Relaxed structures: Li2TaNbO6

A uniaxial stress strained Li2TaNbO6 along [001]. Positive strain is tensile. Indices refer to the conventional cell of the ordered crystal (C2). The atoms and the rest of the lattice relaxed, so that the only stress is the imposed one.

Li2TaNbO6 (C2), -1% uniaxial strain along [001], relaxed in PBEsol (VASP):
{"group": "C2", "cell": {"a": 5.037, "b": 9.597, "c": 4.994, "beta": 102.49}, "sites": [["Li", "2b", 0, 0.3421, 0.5], ["Li", "2b", 0, 0.6594, 0.5], ["Nb", "2a", 0, 0.8428, 0], ["O", "4c", 0.2009, 0.9997, 0.2084], ["O", "4c", 0.2464, 0.7941, 0.7631], ["O", "4c", 0.247, 0.2056, 0.7613], ["Ta", "2a", 0, 0.1568, 0]]}

Li2TaNbO6 (C2), -0.5% uniaxial strain along [001], relaxed in PBEsol (VASP):
{"group": "C2", "cell": {"a": 5.038, "b": 9.596, "c": 5.019, "beta": 102.44}, "sites": [["Li", "2b", 0, 0.341, 0.5], ["Li", "2b", 0, 0.6605, 0.5], ["Nb", "2a", 0, 0.8428, 0], ["O", "4c", 0.2002, 0.9997, 0.2074], ["O", "4c", 0.246, 0.7938, 0.7637], ["O", "4c", 0.2466, 0.2059, 0.7619], ["Ta", "2a", 0, 0.1569, 0]]}

Li2TaNbO6 (C2), +0.5% uniaxial strain along [001], relaxed in PBEsol (VASP):
{"group": "C2", "cell": {"a": 5.041, "b": 9.593, "c": 5.069, "beta": 102.37}, "sites": [["Li", "2b", 0, 0.3388, 0.5], ["Li", "2b", 0, 0.6626, 0.5], ["Nb", "2a", 0, 0.8428, 0], ["O", "4c", 0.199, 0.9997, 0.2054], ["O", "4c", 0.2451, 0.7932, 0.765], ["O", "4c", 0.2457, 0.2065, 0.7632], ["Ta", "2a", 0, 0.157, 0]]}

Li2TaNbO6 (C2), +1% uniaxial strain along [001], other dimensions held, relaxed in PBEsol (VASP):
{"group": "C2", "cell": {"a": 5.042, "b": 9.595, "c": 5.095, "beta": 102.52}, "sites": [["Li", "2b", 0, 0.3382, 0.5], ["Li", "2b", 0, 0.6633, 0.5], ["Nb", "2a", 0, 0.8427, 0], ["O", "4c", 0.1989, 0.9997, 0.2048], ["O", "4c", 0.2442, 0.793, 0.7656], ["O", "4c", 0.2447, 0.2067, 0.7639], ["Ta", "2a", 0, 0.1571, 0]]}
